Crystal record: TaTiAl10 (P312)

This crystal was built from NbMoAl10 (P312; itself made from MoAl5 by substitution) by replacing Mo by Ti, then replacing Nb by Ta.

GPAW relaxed the cell in PBEsol, with GPAW's PBE PAW data sets, plane waves to 550 eV, Gaussian smearing of 0.1 eV. A copy was also relaxed with the machine-learned potential PET-OMat-S.

Computing times, on virtual CPUs of a shared server
Method | k-points | One run
PBEsol (GPAW) | 7×7×3 | 2 min on 2 CPUs
PET-OMat-S | n/a | under 1 s on 1 CPU
One run is the wall time to compute the 12-atom cell from scratch, at fixed geometry with those k-points, plus any analysis of its bands, orbitals and charges, which differs between methods.

The density of states is a broadened average over interpolated bands, and can be 20% or more from the value at the Fermi level itself.

The crystal is trigonal (P312). Its primitive cell in POSCAR format:
TaTiAl10
1.0
4.9738 0 0
-2.4869 4.3074 0
0 0 8.9729
Al Ta Ti
10 1 1
Direct
0.662 0.9999 0.7498
0.0001 0.6621 0.7498
0.662 0.6621 0.2502
0 0 0.5
0.3379 0.9999 0.2502
0.6667 0.3333 0
0.3379 0.338 0.7498
0 0 0
0.3333 0.6667 0.5
0.0001 0.338 0.2502
0.3333 0.6667 0
0.6667 0.3333 0.5

At 0 K, PET-OMat-S finds no imaginary vibration in a supercell of 48 atoms.

Method | Formation energy (eV/atom) | Volume per atom (Å³) | Bulk modulus (GPa) | Density of states within 0.4 eV of E_F (states/eV per atom)
PBEsol | −0.174 | 16.02 | n/a | 0.60
PET-OMat-S | −0.182 | 16.27 | 98 | n/a

It has no band gap in PBEsol, and the states at the Fermi level are mainly Ti d and Ta d.